Cubic YPd4Ag from first principles

The starting structure is a calculated one from the Alexandria database (agm001187345).

Structure relaxed by r2SCAN in our DFT code. Relaxed separately: PBEsol (our DFT code) and the machine-learned potential PET-OMat-S.

Computing times, on virtual CPUs of a shared AMD EPYC server
Method | k-points | One run
r2SCAN (our DFT code) | 9×9×9 | 50 s on 1 CPU
PBEsol (our DFT code) | 9×9×9 | 33 s on 1 CPU
MS2 (VASP) | 9×9×9 | not given
HSE06 (our DFT code) | 7×7×7 | 77 s on 6 CPUs
PET-OMat-S | n/a | under 1 s on 1 CPU
One run is the wall time to compute the 6-atom cell from scratch, at fixed geometry with those k-points, plus any analysis of its bands, orbitals and charges, which differs between methods.

The plasma energy is the unscreened one, from the bands' slopes on the Fermi surface, which was sampled on a fine grid of its own, and not on the k-mesh. It is not the plasmon's energy, which is shifted by transitions between bands. Among metals that have been measured, Drude fits to optical data mostly come within 10% of such values for simple and noble metals. They are up to about 40% lower for transition metals and their compounds, and lower still for strongly correlated ones. The resistivity is only the part that phonons cause in a perfect, ordered crystal, by the Boltzmann equation with harmonic phonons and no thermal expansion. In tests, half of 74 compounds measured 1.1 to 2 times r2SCAN's value, or 1.2 to 2.1 times PBEsol's, in part from their defects. A quarter measured more, carbides often several times as much, and a few about a third less than was computed.

The crystal is cubic, F-43m (No. 216), with a = 7.485 Å. Its sites are Y 4a (0, 0, 0); Pd 16e (0.125, 0.125, 0.625); Ag 4c (1/4, 1/4, 1/4).

At 0 K, r2SCAN finds no imaginary vibration in a supercell of 48 atoms, though PET-OMat-S finds a vibration that is very soft or unstable.

Method | Formation energy (eV/atom) | Volume per atom (Å³) | Resistivity from phonons at 300 K (mean over directions), in μΩ cm | Drude plasma energy (mean over directions), in eV
r2SCAN | −0.571 | 17.47 | 29.4 | 4.48
PBEsol | −0.539 | 17.02 | 23.5 | 4.52
PET-OMat-S | −0.558 | 17.89 | n/a | n/a

It has no band gap in r2SCAN. It has none in HSE06 either.